Relaxed structures: Na6GeSe

One point defect at a time was put into Na6GeSe: Na vacancy (11-fold site); Na vacancy (3-fold site); Na vacancy (9-fold site). The perfect cell has 24 atoms. Its lattice was held, and the atoms relaxed.

A neutral Na vacancy (11-fold site) in Na6GeSe (P-6m2), 24-atom cell, relaxed in PBEsol (GPAW):
{"group": "P31m", "cell": {"a": 8.925, "c": 9.181}, "sites": [["Ge", "3c", 0, 0.3463, 0.4932], ["Na", "1a", 0, 0, 0.4412], ["Na", "2b", "1/3", "2/3", 0.3336], ["Na", "2b", "1/3", "2/3", 0.6767], ["Na", "3c", 0, 0.2428, 0.7846], ["Na", "3c", 0, 0.2912, 0.1814], ["Na", "3c", 0, 0.6294, 0.9922], ["Na", "3c", 0, 0.6686, 0.5], ["Se", "1a", 0, 0, 0.0055], ["Se", "2b", "1/3", "2/3", 0.0085]]}

A neutral Na vacancy (3-fold site) in Na6GeSe (P-6m2), 24-atom cell, relaxed in PBEsol (GPAW):
{"group": "P-62m", "cell": {"a": 8.925, "c": 9.181}, "sites": [["Ge", "3g", 0, 0.6724, 0.5], ["Na", "1b", 0, 0, 0.5], ["Na", "2c", "1/3", "2/3", 0], ["Na", "2d", "1/3", "2/3", 0.5], ["Na", "6i", 0, 0.3682, 0.3302], ["Na", "6i", 0, 0.7464, 0.1778], ["Se", "3f", 0, 0.3222, 0]]}

A neutral Na vacancy (9-fold site) in Na6GeSe (P-6m2), 24-atom cell, relaxed in PBEsol (GPAW):
{"group": "P-62m", "cell": {"a": 8.925, "c": 9.181}, "sites": [["Ge", "3g", 0, 0.6697, 0.5], ["Na", "1a", 0, 0, 0], ["Na", "2c", "1/3", "2/3", 0], ["Na", "2d", "1/3", "2/3", 0.5], ["Na", "6i", 0, 0.2653, 0.3389], ["Na", "6i", 0, 0.6113, 0.194], ["Se", "3f", 0, 0.3383, 0]]}
